Relaxed structures: K2BeO2

In K2BeO2, every K atom was replaced by Rb or Cs. Each began in the structure of K2BeO2, and the atoms and the lattice relaxed within its symmetry.

K2BeO2 (I4/mmm), relaxed in PBEsol (Quantum ESPRESSO):
{"group": "I4/mmm", "cell": {"a": 3.848, "c": 12.001}, "sites": [["Be", "2a", 0, 0, 0], ["K", "4e", 0, 0, 0.3414], ["O", "4e", 0, 0, 0.1197]]}

K2BeO2 (I4/mmm), relaxed in LDA (GPAW):
{"group": "I4/mmm", "cell": {"a": 3.757, "c": 11.899}, "sites": [["Be", "2a", 0, 0, 0], ["K", "4e", 0, 0, 0.34], ["O", "4e", 0, 0, 0.1208]]}

K2BeO2 (I4/mmm), relaxed in SCAN+rVV10 (VASP):
{"group": "I4/mmm", "cell": {"a": 3.842, "c": 11.989}, "sites": [["Be", "2a", 0, 0, 0], ["K", "4e", 0, 0, 0.3411], ["O", "4e", 0, 0, 0.1187]]}

K2BeO2 (I4/mmm), relaxed in SCAN (GPAW):
{"group": "I4/mmm", "cell": {"a": 3.856, "c": 12.071}, "sites": [["Be", "2a", 0, 0, 0], ["K", "4e", 0, 0, 0.3404], ["O", "4e", 0, 0, 0.1193]]}

K2BeO2 (I4/mmm), relaxed in HSEsol (VASP):
{"group": "I4/mmm", "cell": {"a": 3.846, "c": 11.979}, "sites": [["Be", "2a", 0, 0, 0], ["K", "4e", 0, 0, 0.3407], ["O", "4e", 0, 0, 0.1187]]}

Rb2BeO2 (I4/mmm), relaxed in PBEsol (Quantum ESPRESSO):
{"group": "I4/mmm", "cell": {"a": 4.066, "c": 12.309}, "sites": [["Be", "2a", 0, 0, 0], ["O", "4e", 0, 0, 0.1168], ["Rb", "4e", 0, 0, 0.344]]}

Rb2BeO2 (I4/mmm), relaxed in LDA (GPAW):
{"group": "I4/mmm", "cell": {"a": 3.978, "c": 12.212}, "sites": [["Be", "2a", 0, 0, 0], ["O", "4e", 0, 0, 0.1177], ["Rb", "4e", 0, 0, 0.3427]]}

Rb2BeO2 (I4/mmm), relaxed in SCAN+rVV10 (VASP):
{"group": "I4/mmm", "cell": {"a": 4.062, "c": 12.315}, "sites": [["Be", "2a", 0, 0, 0], ["O", "4e", 0, 0, 0.1156], ["Rb", "4e", 0, 0, 0.3433]]}

Rb2BeO2 (I4/mmm), relaxed in SCAN (GPAW):
{"group": "I4/mmm", "cell": {"a": 4.093, "c": 12.368}, "sites": [["Be", "2a", 0, 0, 0], ["O", "4e", 0, 0, 0.1165], ["Rb", "4e", 0, 0, 0.3434]]}

Rb2BeO2 (I4/mmm), relaxed in HSEsol (VASP):
{"group": "I4/mmm", "cell": {"a": 4.065, "c": 12.285}, "sites": [["Be", "2a", 0, 0, 0], ["O", "4e", 0, 0, 0.1158], ["Rb", "4e", 0, 0, 0.3431]]}

Cs2BeO2 (I4/mmm), relaxed in PBEsol (Quantum ESPRESSO):
{"group": "I4/mmm", "cell": {"a": 4.29, "c": 12.719}, "sites": [["Be", "2a", 0, 0, 0], ["Cs", "4e", 0, 0, 0.3451], ["O", "4e", 0, 0, 0.1131]]}

Cs2BeO2 (I4/mmm), relaxed in LDA (GPAW):
{"group": "I4/mmm", "cell": {"a": 4.207, "c": 12.64}, "sites": [["Be", "2a", 0, 0, 0], ["Cs", "4e", 0, 0, 0.3441], ["O", "4e", 0, 0, 0.1137]]}

Cs2BeO2 (I4/mmm), relaxed in SCAN+rVV10 (VASP):
{"group": "I4/mmm", "cell": {"a": 4.302, "c": 12.807}, "sites": [["Be", "2a", 0, 0, 0], ["Cs", "4e", 0, 0, 0.3449], ["O", "4e", 0, 0, 0.1112]]}

Cs2BeO2 (I4/mmm), relaxed in SCAN (GPAW):
{"group": "I4/mmm", "cell": {"a": 4.345, "c": 12.86}, "sites": [["Be", "2a", 0, 0, 0], ["Cs", "4e", 0, 0, 0.3451], ["O", "4e", 0, 0, 0.1121]]}

Cs2BeO2 (I4/mmm), relaxed in HSEsol (VASP):
{"group": "I4/mmm", "cell": {"a": 4.298, "c": 12.691}, "sites": [["Be", "2a", 0, 0, 0], ["Cs", "4e", 0, 0, 0.3446], ["O", "4e", 0, 0, 0.1122]]}

Rb2BeO2 (I4/mmm), held on the lattice of K2BeO2, relaxed in PBEsol (Quantum ESPRESSO):
{"group": "I4/mmm", "cell": {"a": 3.848, "c": 12.001}, "sites": [["Be", "2a", 0, 0, 0], ["O", "4e", 0, 0, 0.1184], ["Rb", "4e", 0, 0, 0.3435]]}

Rb2BeO2 (I4/mmm), held on the lattice of K2BeO2, relaxed in LDA (GPAW):
{"group": "I4/mmm", "cell": {"a": 3.757, "c": 11.899}, "sites": [["Be", "2a", 0, 0, 0], ["O", "4e", 0, 0, 0.1192], ["Rb", "4e", 0, 0, 0.3418]]}

Rb2BeO2 (I4/mmm), held on the lattice of K2BeO2, relaxed in SCAN+rVV10 (VASP):
{"group": "I4/mmm", "cell": {"a": 3.842, "c": 11.989}, "sites": [["Be", "2a", 0, 0, 0], ["O", "4e", 0, 0, 0.1172], ["Rb", "4e", 0, 0, 0.3427]]}

Rb2BeO2 (I4/mmm), held on the lattice of K2BeO2, relaxed in SCAN (GPAW):
{"group": "I4/mmm", "cell": {"a": 3.857, "c": 12.069}, "sites": [["Be", "2a", 0, 0, 0], ["O", "4e", 0, 0, 0.1178], ["Rb", "4e", 0, 0, 0.3427]]}

Rb2BeO2 (I4/mmm), held on the lattice of K2BeO2, relaxed in HSEsol (VASP):
{"group": "I4/mmm", "cell": {"a": 3.846, "c": 11.98}, "sites": [["Be", "2a", 0, 0, 0], ["O", "4e", 0, 0, 0.1174], ["Rb", "4e", 0, 0, 0.3429]]}
